Relaxed structures: ZrNi2Si2

Shear strain was applied to ZrNi2Si2 between [100] and [001]. The strain is the decrease of the right angle between them, in hundredths of a radian. Only the atoms relaxed in the strained cells.

ZrNi2Si2 (I4/mmm), relaxed in r2SCAN+rVV10 (our DFT code):
{"group": "I4/mmm", "cell": {"a": 3.742, "c": 9.62}, "sites": [["Ni", "4d", 0, 0.5, 0.25], ["Si", "4e", 0, 0, 0.3794], ["Zr", "2a", 0, 0, 0]]}

ZrNi2Si2 (I4/mmm), +2.25% shear strain between [100] and [001], relaxed in r2SCAN (our DFT code):
{"group": "C2/m", "cell": {"a": 10.267, "b": 3.751, "c": 3.751, "beta": 110.13}, "sites": [["Ni", "4i", 0.25, 0.5, 0.2469], ["Si", "4i", 0.1207, 0.5, 0.6217], ["Zr", "2a", 0, 0, 0]]}

ZrNi2Si2 (I4/mmm), +2.25% shear strain between [100] and [001], relaxed in PBEsol (VASP):
{"group": "C2/m", "cell": {"a": 10.254, "b": 3.733, "c": 3.733, "beta": 110.05}, "sites": [["Ni", "4i", 0.25, 0.5, 0.2469], ["Si", "4i", 0.1202, 0.5, 0.6214], ["Zr", "2a", 0, 0, 0]]}

ZrNi2Si2 (I4/mmm), +2.25% shear strain between [100] and [001], relaxed in r2SCAN+rVV10 (our DFT code):
{"group": "C2/m", "cell": {"a": 10.244, "b": 3.742, "c": 3.742, "beta": 110.13}, "sites": [["Ni", "4i", 0.25, 0.5, 0.2468], ["Si", "4i", 0.1206, 0.5, 0.6216], ["Zr", "2a", 0, 0, 0]]}

ZrNi2Si2 (I4/mmm), +4.5% shear strain between [100] and [001], relaxed in r2SCAN (our DFT code):
{"group": "C2/m", "cell": {"a": 10.189, "b": 3.751, "c": 3.751, "beta": 109.0}, "sites": [["Ni", "4i", 0.25, 0.5, 0.2438], ["Si", "4i", 0.1207, 0.5, 0.6228], ["Zr", "2a", 0, 0, 0]]}

ZrNi2Si2 (I4/mmm), +4.5% shear strain between [100] and [001], relaxed in PBEsol (VASP):
{"group": "C2/m", "cell": {"a": 10.177, "b": 3.733, "c": 3.734, "beta": 108.92}, "sites": [["Ni", "4i", 0.25, 0.5, 0.2439], ["Si", "4i", 0.1202, 0.5, 0.6227], ["Zr", "2a", 0, 0, 0]]}

ZrNi2Si2 (I4/mmm), +4.5% shear strain between [100] and [001], relaxed in r2SCAN+rVV10 (our DFT code):
{"group": "C2/m", "cell": {"a": 10.167, "b": 3.742, "c": 3.743, "beta": 109.0}, "sites": [["Ni", "4i", 0.25, 0.5, 0.2437], ["Si", "4i", 0.1206, 0.5, 0.6226], ["Zr", "2a", 0, 0, 0]]}

ZrNi2Si2 (I4/mmm), +6.75% shear strain between [100] and [001], relaxed in r2SCAN (our DFT code):
{"group": "C2/m", "cell": {"a": 10.113, "b": 3.751, "c": 3.753, "beta": 107.86}, "sites": [["Ni", "4i", 0.25, 0.5, 0.2408], ["Si", "4i", 0.1206, 0.5, 0.6239], ["Zr", "2a", 0, 0, 0]]}

ZrNi2Si2 (I4/mmm), +6.75% shear strain between [100] and [001], relaxed in PBEsol (VASP):
{"group": "C2/m", "cell": {"a": 10.1, "b": 3.733, "c": 3.735, "beta": 107.78}, "sites": [["Ni", "4i", 0.25, 0.5, 0.2408], ["Si", "4i", 0.1202, 0.5, 0.624], ["Zr", "2a", 0, 0, 0]]}

ZrNi2Si2 (I4/mmm), +6.75% shear strain between [100] and [001], relaxed in r2SCAN+rVV10 (our DFT code):
{"group": "C2/m", "cell": {"a": 10.09, "b": 3.742, "c": 3.744, "beta": 107.86}, "sites": [["Ni", "4i", 0.25, 0.5, 0.2406], ["Si", "4i", 0.1206, 0.5, 0.6236], ["Zr", "2a", 0, 0, 0]]}
